Crystal record: PdGaO2 (P63/mmc)

The starting structure is a calculated one from the Alexandria database (agm002169716).

Method
The geometry is from r2SCAN (our DFT code, 500 eV cutoff) under symmetry constraints. Values from PBEsol (our DFT code) and the machine-learned potential SevenNet-l3i5 follow a separate relaxation.

Computing times, on virtual CPUs of a shared AMD EPYC server
Method | k-points | One run
r2SCAN (our DFT code) | 14×14×3 | 27 s on 1 CPU
PBEsol (our DFT code) | 14×14×3 | 26 s on 1 CPU
MS2 (GPAW) | 14×14×3 | not given
HSE06 (our DFT code) | 11×11×3 | 34 s on 4 CPUs
SevenNet-l3i5 | n/a | under 1 s on 1 CPU
PBEsol+DMFT (w2dynamics) | 18×18×4 | not given
One run is the wall time to compute the 8-atom cell from scratch, at fixed geometry with those k-points, plus any analysis of its bands, orbitals and charges, which differs between methods. DMFT's k-points and times are for primitive cells, which can have fewer atoms, and one run covers its bands and all the iterations of its loop.

The resistivity is only the part that phonons cause in a perfect, ordered crystal, by the Boltzmann equation with harmonic phonons and no thermal expansion. In tests, half of 74 compounds measured 1.1 to 2 times r2SCAN's value, or 1.2 to 2.1 times PBEsol's, in part from their defects. A quarter measured more, carbides often several times as much, and a few about a third less than was computed. Oxides are less sure: in IrO₂, both functionals give only about a quarter of a clean crystal's value. The mean over directions is the inverse of the mean conductivity, and is near a polycrystal's value.

Structure
The crystal is hexagonal (P63/mmc). Its primitive cell in fractional coordinates:
a, b, c = 2.928, 2.928, 12.149 Å; α, β, γ = 90°, 90°, 120°
O 0.3333 0.6667 0.0835
O 0.6667 0.3333 0.9165
O 0.6667 0.3333 0.5835
O 0.3333 0.6667 0.4165
Ga 0 0 0
Ga 0 0 0.5
Pd 0.3333 0.6667 0.25
Pd 0.6667 0.3333 0.75

Properties
Property | Method and value
Formation energy (eV/atom) | r2SCAN gives −1.433, PBEsol gives −1.298, SevenNet-l3i5 gives −1.196
Volume per atom (Å³) | r2SCAN gives 11.28, PBEsol gives 11.21, SevenNet-l3i5 gives 12.01
Resistivity from phonons at 300 K (mean over directions), in μΩ cm | r2SCAN gives 5.62, PBEsol gives 4.56
Bulk modulus (GPa) | PBEsol gives 187, SevenNet-l3i5 gives 157

It has no band gap in r2SCAN, and the states at the Fermi level are mainly Pd d. It has none in HSE06 either. Dynamical mean-field theory (PBEsol+DMFT in w2dynamics; U = 5.2 eV and J = 0.7 eV on Pd d; a static U of 8 eV on O p) describes the paramagnet at 600 K. Such results depend on U and J, and some true Mott insulators stay metals. The paramagnet is a Fermi liquid. It has a mass enhancement of 1.3 and no large unscreened d moment.

Stability
At 0 K, r2SCAN finds no imaginary vibration in a supercell of 400 atoms.